Relaxed structures: ZrSiTe

A uniaxial stress strained a sheet of ZrSiTe along a shortest lattice vector. Positive strain is tensile. The atoms and the rest of the lattice relaxed, so that the only stress is the imposed one.

A sheet of ZrSiTe, relaxed in r2SCAN (VASP):
6
Lattice="3.6709 0 0 0 3.6709 0 0 0 19.8975" pbc="T T F"
Te 1.835 0 6.41
Zr 0 1.835 7.813
Si 0 0 9.949
Si 1.835 1.835 9.949
Zr 1.835 0 12.085
Te 0 1.835 13.488

A sheet of ZrSiTe, relaxed in PBEsol (GPAW):
6
Lattice="3.6318 0 0 0 3.6318 0 0 0 19.8975" pbc="T T F"
Te 1.816 0 6.447
Zr 0 1.816 7.822
Si 0 0 9.949
Si 1.816 1.816 9.949
Zr 1.816 0 12.075
Te 0 1.816 13.45

A sheet of ZrSiTe, relaxed in LDA (VASP):
6
Lattice="3.6201 0 0 0 3.6201 0 0 0 19.8975" pbc="T T F"
Te 1.81 0 6.47
Zr 0 1.81 7.833
Si 0 0 9.949
Si 1.81 1.81 9.949
Zr 1.81 0 12.065
Te 0 1.81 13.427

A sheet of ZrSiTe, relaxed in LAK (VASP):
6
Lattice="3.6923 0 0 0 3.6923 0 0 0 19.8975" pbc="T T F"
Te 1.846 0 6.352
Zr 0 1.846 7.798
Si 0 0 9.949
Si 1.846 1.846 9.949
Zr 1.846 0 12.099
Te 0 1.846 13.546

A sheet of ZrSiTe, +1% uniaxial strain along a shortest lattice vector, relaxed in r2SCAN (VASP):
6
Lattice="3.7076 0 0 0 3.6654 0 0 0 19.8975" pbc="T T F"
Te 1.854 0 6.422
Zr 0 1.833 7.816
Si 1.854 1.833 9.946
Si 0 0 9.951
Zr 1.854 0 12.082
Te 0 1.833 13.476

A sheet of ZrSiTe, +1% uniaxial strain along a shortest lattice vector, relaxed in PBEsol (GPAW):
6
Lattice="3.6682 0 0 0 3.6256 0 0 0 19.8975" pbc="T T F"
Te 1.834 0 6.461
Zr 0 1.813 7.825
Si 1.834 1.813 9.945
Si 0 0 9.952
Zr 1.834 0 12.072
Te 0 1.813 13.437

A sheet of ZrSiTe, +2% uniaxial strain along a shortest lattice vector, relaxed in r2SCAN (VASP):
6
Lattice="3.7443 0 0 0 3.6603 0 0 0 19.8975" pbc="T T F"
Te 1.872 0 6.434
Zr 0 1.83 7.819
Si 1.872 1.83 9.944
Si 0 0 9.953
Zr 1.872 0 12.079
Te 0 1.83 13.463

A sheet of ZrSiTe, +2% uniaxial strain along a shortest lattice vector, relaxed in PBEsol (GPAW):
6
Lattice="3.7045 0 0 0 3.6196 0 0 0 19.8975" pbc="T T F"
Te 1.852 0 6.475
Zr 0 1.81 7.829
Si 1.852 1.81 9.942
Si 0 0 9.955
Zr 1.852 0 12.069
Te 0 1.81 13.423

A sheet of ZrSiTe, +3% uniaxial strain along a shortest lattice vector, relaxed in r2SCAN (VASP):
6
Lattice="3.781 0 0 0 3.6559 0 0 0 19.8975" pbc="T T F"
Te 1.891 0 6.448
Zr 0 1.828 7.822
Si 1.891 1.828 9.942
Si 0 0 9.955
Zr 1.891 0 12.076
Te 0 1.828 13.45

A sheet of ZrSiTe, +3% uniaxial strain along a shortest lattice vector, relaxed in PBEsol (GPAW):
6
Lattice="3.7409 0 0 0 3.6134 0 0 0 19.8975" pbc="T T F"
Te 1.87 0 6.488
Zr 0 1.807 7.832
Si 1.87 1.807 9.939
Si 0 0 9.958
Zr 1.87 0 12.066
Te 0 1.807 13.409

A sheet of ZrSiTe, +3% uniaxial strain along a shortest lattice vector, relaxed in LDA (VASP):
6
Lattice="3.7286 0 0 0 3.6015 0 0 0 19.8975" pbc="T T F"
Te 1.864 0 6.511
Zr 0 1.801 7.843
Si 1.864 1.801 9.939
Si 0 0 9.958
Zr 1.864 0 12.055
Te 0 1.801 13.386

A sheet of ZrSiTe, +3% uniaxial strain along a shortest lattice vector, relaxed in LAK (VASP):
6
Lattice="3.8034 0 0 0 3.6797 0 0 0 19.8975" pbc="T T F"
Te 1.902 0 6.391
Zr 0 1.84 7.809
Si 1.902 1.84 9.943
Si 0 0 9.954
Zr 1.902 0 12.089
Te 0 1.84 13.506

A sheet of ZrSiTe, +3% uniaxial strain along a shortest lattice vector, other dimensions held, relaxed in r2SCAN (VASP):
6
Lattice="3.781 0 0 0 3.6709 0 0 0 19.8975" pbc="T T F"
Te 1.891 0 6.453
Zr 0 1.835 7.824
Si 1.891 1.835 9.943
Si 0 0 9.954
Zr 1.891 0 12.074
Te 0 1.835 13.444

A sheet of ZrSiTe, +3% uniaxial strain along a shortest lattice vector, other dimensions held, relaxed in PBEsol (GPAW):
6
Lattice="3.7409 0 0 0 3.6319 0 0 0 19.8975" pbc="T T F"
Te 1.87 0 6.496
Zr 0 1.816 7.834
Si 1.87 1.816 9.941
Si 0 0 9.957
Zr 1.87 0 12.064
Te 0 1.816 13.401
